Computed properties of PbBi2Te3Se (Pm)

This crystal was modelled from PbBi2Te4 (R-3m) by replacing 25% of the Te by Se in an ordered pattern.

How was it computed?
VASP relaxed the cell in r2SCAN+rVV10, with PBE PAW potentials (Se, Te, Pb_d, Bi_d), a 450 eV cutoff, Gaussian smearing of 0.02 eV. That geometry also served for the hybrid HSE06 (PySCF).

Computing times, on virtual CPUs of a shared Intel Xeon server
Method | k-points | One run
r2SCAN+rVV10 (VASP) | 6×3×2 | not given
mBEEF (VASP) | 6×3×2 | not given
Hartree-Fock (VASP) | 3×2×1 | not given
HSE06 (PySCF) | 3×2×1 | 49 min on 1 CPU
One run is the wall time to compute the 14-atom cell from scratch, at fixed geometry with those k-points, plus any analysis of its bands, orbitals and charges, which differs between methods.

The HSE06 k-mesh misses a band edge, which was reached by a step of 0.44 eV along the r2SCAN+rVV10 bands. Spin-orbit coupling is left out of the properties listed below, though the crystal holds Bi, Pb and Te.

Where are the atoms?
The crystal is monoclinic (Pm). Its primitive cell in fractional coordinates:
a, b, c = 4.386, 7.594, 14.295 Å; α, β, γ = 100.21°, 90°, 90°
Se 0 0.8681 0.6123
Se 0.5 0.2137 0.1383
Te 0.5 0.3702 0.5995
Te 0 0.1304 0.4001
Te 0.5 0.6326 0.3938
Te 0 0.7094 0.1343
Te 0 0.2836 0.856
Te 0.5 0.792 0.8692
Pb 0 0.016 0.0092
Pb 0.5 0.4881 0.0011
Bi 0.5 0.0637 0.7154
Bi 0 0.583 0.7195
Bi 0.5 0.9305 0.2765
Bi 0 0.4186 0.2747

What is known of its stability?
Its r2SCAN+rVV10 energy of mixing from PbBi2Te4 and PbBi2Se4 in the R-3m structure is +9 meV/atom.

What does the calculation predict?
Method | Band gap (eV) | Formation energy (eV/atom) | Volume per atom (Å³) | Harmonic-mean electron mass (m_e)
r2SCAN+rVV10 | 0.80 | −0.364 | 33.47 | 0.153
HSE06 | 1.05 | n/a | n/a | n/a

In r2SCAN+rVV10 the gap is direct in this ordered cell. Hartree-Fock typically makes a semiconductor's gap 5.9 eV too wide. Hartree-Fock in the program VASP disagrees on the band gap, giving 5.45 eV. The tight-binding model GFN1-xTB disagrees on the volume per atom, giving 29.07 Å³.